Relaxed structures: Co2P

Films of Co2P with (001) faces were cut to different thicknesses. Each has the bulk's composition, and bare surfaces. The in-plane lattice was held at the bulk's, and all atoms relaxed.

The (001) surface of Co2P (Pnma), 6.5 Å film, relaxed in PBEsol (Quantum ESPRESSO):
12
Lattice="5.4103 0 0 0 3.4682 0 0 0 18.4916" pbc="T T F"
Co 2.752 2.601 6.731
P 1.394 0.867 6.791
Co 4.65 0.867 7.204
Co 0.79 2.601 8.069
P 4.093 2.601 8.384
Co 2.552 0.867 8.726
Co 5.257 0.867 9.766
P 1.388 2.601 10.108
Co 3.495 2.601 10.422
Co 1.945 0.867 11.288
P 4.099 0.867 11.7
Co 0.047 2.601 11.761

The (001) surface of Co2P (Pnma), 9.8 Å film, relaxed in PBEsol (Quantum ESPRESSO):
18
Lattice="5.4103 0 0 0 3.4682 0 0 0 21.7576" pbc="T T F"
Co 2.743 2.601 6.73
P 1.377 0.867 6.793
Co 4.626 0.867 7.198
Co 0.772 2.601 8.06
P 4.077 2.601 8.394
Co 2.525 0.867 8.728
Co 5.235 0.867 9.748
P 1.34 2.601 10.104
Co 3.49 2.601 10.447
Co 1.92 0.867 11.311
P 4.07 0.867 11.654
Co 0.175 2.601 12.009
Co 2.885 2.601 13.03
P 1.333 0.867 13.364
Co 4.638 0.867 13.698
Co 0.784 2.601 14.56
Co 2.668 0.867 15.028
P 4.034 2.601 14.965

The (001) surface of Co2P (Pnma), 13.1 Å film, relaxed in PBEsol (Quantum ESPRESSO):
24
Lattice="5.4103 0 0 0 3.4682 0 0 0 25.0236" pbc="T T F"
Co 2.754 2.601 6.73
P 1.386 0.867 6.79
Co 4.636 0.867 7.197
Co 0.782 2.601 8.057
P 4.088 2.601 8.395
Co 2.536 0.867 8.724
Co 5.24 0.867 9.753
P 1.353 2.601 10.099
Co 3.501 2.601 10.447
Co 1.927 0.867 11.303
P 4.074 0.867 11.664
Co 0.185 2.601 12.001
Co 2.89 2.601 13.023
P 1.369 0.867 13.36
Co 4.632 0.867 13.72
Co 0.796 2.601 14.577
P 4.058 2.601 14.925
Co 2.535 0.867 15.271
Co 5.242 0.867 16.3
P 1.382 2.601 16.628
Co 3.487 2.601 16.966
Co 1.931 0.867 17.827
P 4.091 0.867 18.233
Co 0.049 2.601 18.294
